Relaxed structures: Ti6GeSi2

In Ti6GeSi2, one Ti atom in 18 (11-fold site) was replaced by Mg, Mn or Hf. All runs used one cell of 27 atoms, in which the atoms and the lattice relaxed.

Ti6GeSi2 (P31m), relaxed in r2SCAN+rVV10:
{"group": "P31m", "cell": {"a": 6.889, "c": 3.449}, "sites": [["Ge", "1a", 0, 0, 0.9999], ["Si", "2b", "1/3", "2/3", 0.5001], ["Ti", "3c", 0, 0.2638, 0.5], ["Ti", "3c", 0, 0.5942, 0]]}

Ti6GeSi2 (P31m), relaxed in HSE06:
{"group": "P31m", "cell": {"a": 6.868, "c": 3.452}, "sites": [["Ge", "1a", 0, 0, 0.0001], ["Si", "2b", "1/3", "2/3", 0.4998], ["Ti", "3c", 0, 0.2638, 0.5], ["Ti", "3c", 0, 0.5939, 0]]}

Ti6GeSi2 (P31m), relaxed in HISS:
{"group": "P31m", "cell": {"a": 6.83, "c": 3.452}, "sites": [["Ge", "1a", 0, 0, 0.0001], ["Si", "2b", "1/3", "2/3", 0.4999], ["Ti", "3c", 0, 0.2641, 0.5001], ["Ti", "3c", 0, 0.5936, 0]]}

Mg substituting for Ti (11-fold site) in Ti6GeSi2 (P31m), 1 in 18, relaxed in r2SCAN:
27
Lattice="3.4458 5.999 -3.487 3.4458 -5.999 -3.487 -6.8943 0 -3.4897" pbc="T T T"
Ti -1.399 -2.417 -6.988
Ge 0.01 0 -7.001
Ti 2.798 0 -6.974
Ge 6.872 0 -6.956
Ti -1.399 2.417 -6.988
Si -3.441 -2.025 -5.283
Ti -1.816 0 -5.266
Si -3.441 2.025 -5.283
Ti -2.524 -4.397 -5.227
Si 0.012 -3.958 -5.181
Si 3.442 -2.006 -5.235
Ti 0.905 -1.559 -5.238
Ti 5.048 0 -5.227
Ti 0.905 1.559 -5.238
Si 3.442 2.006 -5.235
Si 0.012 3.958 -5.181
Ti -2.524 4.397 -5.227
Ti 2.054 -3.565 -3.486
Ti -1.401 -2.423 -3.477
Mg -4.091 0 -3.491
Ge -0.02 0 -3.48
Ti 2.792 0 -3.481
Ti -1.401 2.423 -3.477
Ti 2.054 3.565 -3.486
Ti 0.902 -1.587 -1.744
Ti -1.833 0 -1.714
Ti 0.902 1.587 -1.744

Mg substituting for Ti (11-fold site) in Ti6GeSi2 (P31m), 1 in 18, relaxed in PBEsol:
27
Lattice="3.43 5.97 -3.4418 3.43 -5.97 -3.4418 -6.8633 0 -3.4451" pbc="T T T"
Ti -1.39 -2.401 -6.9
Ge 0.011 0 -6.913
Ti 2.78 0 -6.884
Ge 6.832 0 -6.863
Ti -1.39 2.401 -6.9
Ti -2.509 -4.367 -5.16
Si -3.425 -2.015 -5.217
Si 3.426 -1.997 -5.167
Ti 0.904 -1.556 -5.172
Ti -1.811 0 -5.197
Ti 5.017 0 -5.156
Ti 0.904 1.556 -5.172
Si -3.425 2.015 -5.217
Si 3.426 1.997 -5.167
Ti -2.509 4.367 -5.16
Si 0.014 -3.938 -5.112
Si 0.014 3.938 -5.112
Ti 2.046 -3.553 -3.441
Ti -1.39 -2.407 -3.431
Mg -4.083 0 -3.446
Ge -0.017 0 -3.434
Ti 2.775 0 -3.438
Ti -1.39 2.407 -3.431
Ti 2.046 3.553 -3.441
Ti 0.9 -1.585 -1.719
Ti -1.83 0 -1.695
Ti 0.9 1.585 -1.719

Mg substituting for Ti (11-fold site) in Ti6GeSi2 (P31m), 1 in 18, relaxed in r2SCAN+rVV10:
27
Lattice="3.4408 5.9889 -3.4742 3.4408 -5.9889 -3.4742 -6.8842 0 -3.4767" pbc="T T T"
Ti -1.397 -2.412 -6.962
Ge 0.01 0 -6.974
Ti -1.397 2.412 -6.962
Ti 2.793 0 -6.949
Ge 6.862 0 -6.931
Si -3.437 -2.021 -5.261
Si -3.437 2.021 -5.261
Ti -2.52 -4.389 -5.208
Si 0.012 -3.952 -5.164
Si 3.437 -2.003 -5.215
Ti 0.904 -1.557 -5.219
Ti -1.814 0 -5.244
Ti 5.04 0 -5.208
Ti 0.904 1.557 -5.219
Si 3.437 2.003 -5.215
Si 0.012 3.952 -5.164
Ti -2.52 4.389 -5.208
Ti 2.051 -3.56 -3.474
Ti -1.397 -2.418 -3.464
Mg -4.088 0 -3.478
Ge -0.018 0 -3.467
Ti 2.788 0 -3.467
Ti -1.397 2.418 -3.464
Ti 2.051 3.56 -3.474
Ti 0.901 -1.585 -1.737
Ti -1.831 0 -1.71
Ti 0.901 1.585 -1.737

Mg substituting for Ti (11-fold site) in Ti6GeSi2 (P31m), 1 in 18, relaxed in HSE06:
27
Lattice="3.4308 5.9673 -3.4815 3.4308 -5.9673 -3.4815 -6.8634 0 -3.4832" pbc="T T T"
Ti -1.392 -2.408 -6.976
Ge 0.009 0 -6.992
Ti 2.787 0 -6.972
Ti -1.392 2.408 -6.976
Ge 6.84 0 -6.943
Si -3.424 -2.016 -5.279
Ti -1.805 0 -5.257
Si -3.424 2.016 -5.279
Ti -2.509 -4.373 -5.218
Si 0.013 -3.935 -5.168
Si 3.425 -1.998 -5.227
Ti 0.902 -1.548 -5.23
Ti 5.015 0 -5.222
Ti 0.902 1.548 -5.23
Si 3.425 1.998 -5.227
Si 0.013 3.935 -5.168
Ti -2.509 4.373 -5.218
Ti 2.045 -3.544 -3.48
Ti -1.396 -2.409 -3.472
Mg -4.068 0 -3.486
Ge -0.018 0 -3.472
Ti 2.781 0 -3.462
Ti -1.396 2.409 -3.472
Ti 2.045 3.544 -3.48
Ti 0.899 -1.579 -1.742
Ti -1.825 0 -1.709
Ti 0.899 1.579 -1.742

Mg substituting for Ti (11-fold site) in Ti6GeSi2 (P31m), 1 in 18, relaxed in HISS:
27
Lattice="3.41 5.9324 -3.4894 3.41 -5.9324 -3.4894 -6.8231 0 -3.4924" pbc="T T T"
Ge -0.018 0 -10.453
Ti -1.384 -2.401 -6.991
Ge 0.014 0 -7.011
Ti 2.774 0 -6.985
Ti -1.384 2.401 -6.991
Si -3.403 -2.003 -5.297
Ti -1.786 0 -5.273
Si -3.403 2.003 -5.297
Ti -2.498 -4.348 -5.233
Si 0.012 -3.912 -5.174
Si 3.404 -1.984 -5.239
Ti 0.892 -1.54 -5.239
Ti 4.99 0 -5.235
Ti 0.892 1.54 -5.239
Si 3.404 1.984 -5.239
Si 0.012 3.912 -5.174
Ti -2.498 4.348 -5.233
Ti 2.031 -3.519 -3.487
Ti -1.403 -2.398 -3.482
Mg -4.032 0 -3.495
Ge -0.02 0 -3.48
Ti 2.768 0 -3.472
Ti -1.403 2.398 -3.482
Ti 2.031 3.519 -3.487
Ti 0.892 -1.569 -1.749
Ti -1.812 0 -1.708
Ti 0.892 1.569 -1.749

Mn substituting for Ti (11-fold site) in Ti6GeSi2 (P31m), 1 in 18, spin-polarized, relaxed in r2SCAN:
27
Lattice="3.4429 5.9612 -3.4671 3.4429 -5.9612 -3.4671 -6.8885 0 -3.4698" pbc="T T T"
Ti -1.411 -2.404 -6.934
Ge 0.003 0 -6.945
Ti 2.798 0 -6.938
Ge 6.874 0 -6.923
Ti -1.411 2.404 -6.934
Ti -2.541 -4.38 -5.205
Si -0.003 -3.98 -5.197
Si -3.452 -1.982 -5.207
Si 3.437 -1.986 -5.203
Ti 0.898 -1.575 -5.213
Ti -1.808 0 -5.199
Ti 5.063 0 -5.198
Ti 0.898 1.575 -5.213
Si -3.452 1.982 -5.207
Si 3.437 1.986 -5.203
Si -0.003 3.98 -5.197
Ti -2.541 4.38 -5.205
Ti 2.038 -3.537 -3.469
Ti -1.39 -2.425 -3.471
Mn -4.053 0 -3.469
Ge 0.016 0 -3.467
Ti 2.801 0 -3.467
Ti -1.39 2.425 -3.471
Ti 2.038 3.537 -3.469
Ti 0.908 -1.566 -1.718
Ti -1.808 0 -1.738
Ti 0.908 1.566 -1.718

Mn substituting for Ti (11-fold site) in Ti6GeSi2 (P31m), 1 in 18, spin-polarized, relaxed in PBEsol:
27
Lattice="3.4229 5.9212 -3.4048 3.4229 -5.9212 -3.4048 -6.8471 0 -3.4061" pbc="T T T"
Ti -1.415 -2.374 -6.8
Ge -0.007 0 -6.809
Ti 2.776 0 -6.822
Ge 6.83 0 -6.807
Ti -1.415 2.374 -6.8
Ti -2.526 -4.35 -5.116
Si -0.012 -3.974 -5.147
Si -3.44 -1.959 -5.071
Si 3.415 -1.968 -5.107
Ti 0.9 -1.582 -5.122
Ti -1.818 0 -5.07
Ti 5.025 0 -5.106
Ti 0.9 1.582 -5.122
Si -3.44 1.959 -5.071
Si 3.415 1.968 -5.107
Si -0.012 3.974 -5.147
Ti -2.526 4.35 -5.116
Ti 2.023 -3.514 -3.407
Ti -1.368 -2.42 -3.415
Mn -3.963 0 -3.409
Ge 0.044 0 -3.406
Ti 2.786 0 -3.396
Ti -1.368 2.42 -3.415
Ti 2.023 3.514 -3.407
Ti 0.906 -1.567 -1.677
Ti -1.81 0 -1.737
Ti 0.906 1.567 -1.677

Mn substituting for Ti (11-fold site) in Ti6GeSi2 (P31m), 1 in 18, spin-polarized, relaxed in r2SCAN+rVV10:
27
Lattice="3.4377 5.9502 -3.4538 3.4377 -5.9502 -3.4538 -6.878 0 -3.4563" pbc="T T T"
Ti -1.409 -2.398 -6.907
Ge 0.003 0 -6.919
Ti 2.793 0 -6.913
Ge 6.863 0 -6.897
Ti -1.409 2.398 -6.907
Ti -2.537 -4.372 -5.186
Si -0.003 -3.975 -5.181
Si -3.447 -1.977 -5.184
Si 3.431 -1.982 -5.183
Ti 0.898 -1.574 -5.193
Ti -1.805 0 -5.177
Ti 5.054 0 -5.177
Ti 0.898 1.574 -5.193
Si -3.447 1.977 -5.184
Si 3.431 1.982 -5.183
Si -0.003 3.975 -5.181
Ti -2.537 4.372 -5.186
Ti 2.035 -3.532 -3.455
Ti -1.386 -2.42 -3.458
Mn -4.048 0 -3.455
Ge 0.018 0 -3.453
Ti 2.796 0 -3.452
Ti -1.386 2.42 -3.458
Ti 2.035 3.532 -3.455
Ti 0.907 -1.564 -1.71
Ti -1.806 0 -1.733
Ti 0.907 1.564 -1.71

Mn substituting for Ti (11-fold site) in Ti6GeSi2 (P31m), 1 in 18, spin-polarized, relaxed in HSE06:
27
Lattice="3.4324 5.938 -3.4772 3.4324 -5.938 -3.4772 -6.8647 0 -3.4771" pbc="T T T"
Ge 0.004 0 -6.97
Ti 2.794 0 -6.977
Ti -1.396 -2.403 -6.949
Ge 6.843 0 -6.938
Ti -1.396 2.403 -6.949
Si -3.436 -1.989 -5.253
Si -3.436 1.989 -5.253
Ti -2.53 -4.363 -5.212
Si 0.001 -3.947 -5.183
Si 3.43 -1.981 -5.214
Ti 0.901 -1.562 -5.228
Ti -1.791 0 -5.227
Ti 5.033 0 -5.213
Ti 0.901 1.562 -5.228
Si 3.43 1.981 -5.214
Si 0.001 3.947 -5.183
Ti -2.53 4.363 -5.212
Ti 2.03 -3.525 -3.482
Ti -1.393 -2.409 -3.481
Mn -4.047 0 -3.477
Ge 0.017 0 -3.474
Ti 2.789 0 -3.454
Ti -1.393 2.409 -3.481
Ti 2.03 3.525 -3.482
Ti 0.905 -1.561 -1.724
Ti -1.799 0 -1.736
Ti 0.905 1.561 -1.724

Mn substituting for Ti (11-fold site) in Ti6GeSi2 (P31m), 1 in 18, spin-polarized, relaxed in HISS (doubtful):
27
Lattice="3.4375 5.8976 -3.4916 3.4375 -5.8976 -3.4916 -6.8774 0 -3.4939" pbc="T T T"
Ge -0.011 0 -10.451
Ti -1.4 -2.402 -6.988
Ge 0.011 0 -6.98
Ti 2.807 0 -6.984
Ti -1.4 2.402 -6.988
Si -3.466 -1.977 -5.295
Ti -1.818 0 -5.258
Si -3.466 1.977 -5.295
Ti -2.527 -4.333 -5.225
Si -0.004 -3.943 -5.195
Si 3.448 -1.96 -5.233
Ti 0.923 -1.58 -5.248
Ti 5.067 0 -5.229
Ti 0.923 1.58 -5.248
Si 3.448 1.96 -5.233
Si -0.004 3.943 -5.195
Ti -2.527 4.333 -5.225
Ti 2.034 -3.502 -3.491
Ti -1.418 -2.397 -3.505
Mn -4.07 0 -3.497
Ge 0.007 0 -3.515
Ti 2.786 0 -3.475
Ti -1.418 2.397 -3.505
Ti 2.034 3.502 -3.491
Ti 0.899 -1.534 -1.74
Ti -1.783 0 -1.734
Ti 0.899 1.534 -1.74

Hf substituting for Ti (11-fold site) in Ti6GeSi2 (P31m), 1 in 18, relaxed in r2SCAN:
27
Lattice="3.4598 5.9836 -3.4833 3.4598 -5.9836 -3.4833 -6.9201 0 -3.4837" pbc="T T T"
Ti -1.394 -2.443 -6.975
Ge 0.012 0 -6.973
Ti 2.81 0 -6.957
Ge 6.909 0 -6.957
Ti -1.394 2.443 -6.975
Si -3.454 -2.006 -5.268
Ti -1.805 0 -5.258
Si -3.454 2.006 -5.268
Ti -2.551 -4.401 -5.217
Si 0.006 -3.969 -5.185
Si 3.458 -1.994 -5.225
Ti 0.912 -1.567 -5.221
Ti 5.097 0 -5.217
Ti 0.912 1.567 -5.221
Si 3.458 1.994 -5.225
Si 0.006 3.969 -5.185
Ti -2.551 4.401 -5.217
Ti 2.055 -3.556 -3.482
Ti -1.42 -2.422 -3.477
Hf -4.103 0 -3.485
Ge -0.02 0 -3.485
Ti 2.804 0 -3.492
Ti -1.42 2.422 -3.477
Ti 2.055 3.556 -3.482
Ti 0.9 -1.577 -1.755
Ti 0.9 1.577 -1.755
Ti -1.811 0 -1.716

Hf substituting for Ti (11-fold site) in Ti6GeSi2 (P31m), 1 in 18, relaxed in PBEsol:
27
Lattice="3.4403 5.9526 -3.4444 3.4403 -5.9526 -3.4444 -6.8812 0 -3.445" pbc="T T T"
Ti -1.383 -2.426 -6.898
Ge 0.013 0 -6.896
Ti 2.789 0 -6.876
Ge 6.868 0 -6.88
Ti -1.383 2.426 -6.898
Ti -2.533 -4.373 -5.16
Si -3.434 -1.996 -5.213
Si 3.439 -1.985 -5.167
Ti 0.909 -1.563 -5.162
Ti -1.802 0 -5.201
Ti 5.063 0 -5.157
Ti 0.909 1.563 -5.162
Si -3.434 1.996 -5.213
Si 3.439 1.985 -5.167
Ti -2.533 4.373 -5.16
Si 0.005 -3.946 -5.124
Si 0.005 3.946 -5.124
Ti 2.783 0 -3.456
Ti 2.046 -3.542 -3.443
Ti -1.41 -2.406 -3.437
Hf -4.083 0 -3.446
Ge -0.023 0 -3.446
Ti -1.41 2.406 -3.437
Ti 2.046 3.542 -3.443
Ti 0.898 -1.573 -1.734
Ti -1.81 0 -1.696
Ti 0.898 1.573 -1.734

Hf substituting for Ti (11-fold site) in Ti6GeSi2 (P31m), 1 in 18, relaxed in r2SCAN+rVV10:
27
Lattice="3.4536 5.9738 -3.4714 3.4536 -5.9738 -3.4714 -6.9077 0 -3.4719" pbc="T T T"
Ti -1.391 -2.438 -6.951
Ti -1.391 2.438 -6.951
Ge 0.012 0 -6.949
Ti 2.804 0 -6.933
Ge 6.896 0 -6.934
Si -3.448 -2.003 -5.25
Si -3.448 2.003 -5.25
Ti -2.546 -4.393 -5.199
Si 0.006 -3.962 -5.167
Si 3.452 -1.991 -5.207
Ti 0.91 -1.565 -5.203
Ti -1.802 0 -5.24
Ti 5.088 0 -5.199
Ti 0.91 1.565 -5.203
Si 3.452 1.991 -5.207
Si 0.006 3.962 -5.167
Ti -2.546 4.393 -5.199
Ti 2.052 -3.551 -3.47
Ti -1.417 -2.417 -3.465
Hf -4.096 0 -3.473
Ge -0.021 0 -3.473
Ti 2.798 0 -3.48
Ti -1.417 2.417 -3.465
Ti 2.052 3.551 -3.47
Ti 0.898 -1.575 -1.748
Ti -1.809 0 -1.71
Ti 0.898 1.575 -1.748

Hf substituting for Ti (11-fold site) in Ti6GeSi2 (P31m), 1 in 18, relaxed in HSE06:
27
Lattice="3.4443 5.9575 -3.4764 3.4443 -5.9575 -3.4764 -6.8893 0 -3.477" pbc="T T T"
Ti -1.387 -2.434 -6.962
Ge 0.012 0 -6.961
Ti -1.387 2.434 -6.962
Ti 2.799 0 -6.948
Ge 6.878 0 -6.941
Si -3.439 -1.999 -5.262
Ti -1.793 0 -5.252
Si -3.439 1.999 -5.262
Ti -2.54 -4.38 -5.204
Si 0.007 -3.948 -5.171
Si 3.442 -1.986 -5.215
Ti 0.907 -1.559 -5.211
Ti 5.072 0 -5.206
Ti 0.907 1.559 -5.211
Si 3.442 1.986 -5.215
Si 0.007 3.948 -5.171
Ti -2.54 4.38 -5.204
Ti 2.045 -3.539 -3.475
Ti -1.416 -2.41 -3.469
Hf -4.084 0 -3.477
Ge -0.021 0 -3.479
Ti 2.792 0 -3.48
Ti -1.416 2.41 -3.469
Ti 2.045 3.539 -3.475
Ti 0.893 -1.57 -1.753
Ti 0.893 1.57 -1.753
Ti -1.798 0 -1.709

Hf substituting for Ti (11-fold site) in Ti6GeSi2 (P31m), 1 in 18, relaxed in HISS:
27
Lattice="3.4265 5.9268 -3.4746 3.4265 -5.9268 -3.4746 -6.8537 0 -3.4753" pbc="T T T"
Ge -0.011 0 -10.411
Ti -1.38 -2.424 -6.959
Ge 0.011 0 -6.958
Ti -1.38 2.424 -6.959
Ti 2.786 0 -6.95
Si -3.421 -1.989 -5.26
Ti -1.783 0 -5.25
Si -3.421 1.989 -5.26
Ti -2.527 -4.354 -5.2
Si 0.008 -3.927 -5.168
Si 3.425 -1.977 -5.211
Ti 0.904 -1.553 -5.209
Ti 5.042 0 -5.203
Ti 0.904 1.553 -5.209
Si 3.425 1.977 -5.211
Si 0.008 3.927 -5.168
Ti -2.527 4.354 -5.2
Ti 2.033 -3.519 -3.473
Ti -1.412 -2.397 -3.468
Hf -4.063 0 -3.476
Ge -0.021 0 -3.478
Ti 2.778 0 -3.473
Ti -1.412 2.397 -3.468
Ti 2.033 3.519 -3.473
Ti 0.889 -1.565 -1.753
Ti 0.889 1.565 -1.753
Ti -1.787 0 -1.707
